ZrCoZn (Imma)

This crystal was derived from ScCoZn (Imma) by replacing Sc by Zr.

Method
The geometry is from PBEsol (our DFT code, 420 eV cutoff) under symmetry constraints. Values from the machine-learned potential PET-OMat-S and r2SCAN (our DFT code) follow a separate relaxation.

Computing times, on virtual CPUs of a shared AMD EPYC server
Method | k-points | One run
PBEsol (our DFT code) | 9×9×9 | 55 s on 1 CPU
MGGAC (VASP) | 9×9×9 | not given
r2SCAN (our DFT code) | 9×9×9 | 64 s on 1 CPU
PET-OMat-S | n/a | under 1 s on 1 CPU
One run is the wall time to compute the 6-atom cell from scratch, at fixed geometry with those k-points, plus any analysis of its bands, orbitals and charges, which differs between methods.

The properties listed below are for a state with no moment on Co. The density of states is a broadened average over interpolated bands, and can be 20% or more from the value at the Fermi level itself.

Structure
{"space_group": "Imma (No. 74)", "abc_angstrom": [5.021, 5.087, 6.796], "angles": [90, 90, 90], "sites": [["Zr", "4e", 0, 0.25, 0.6388], ["Co", "4a", 0, 0, 0], ["Zn", "4c", 0.25, 0.25, 0.25]]}

Properties
Property | PBEsol | PET-OMat-S | r2SCAN
Formation energy (eV/atom) | −0.280 | −0.249 | −0.180
Volume per atom (Å³) | 14.46 | 15.14 | 14.76
Bulk modulus (GPa) | 157 | 126 | 152
Density of states at E_F (states/eV per atom) | 1.10 | n/a | 1.05
Shear modulus (GPa) | 69 | 59 | 68
Debye temperature from elasticity (K) | 396 | 367 | 393
Highest phonon at Γ (cm⁻¹) | 325 | 308 | 318

It has no band gap in PBEsol, and the states at the Fermi level are mainly Co d and Zr d.

Stability
At 0 K, PBEsol finds no imaginary vibration at the zone centre, though PET-OMat-S finds it unstable, with imaginary vibration at the zone centre (down to 53i cm⁻¹).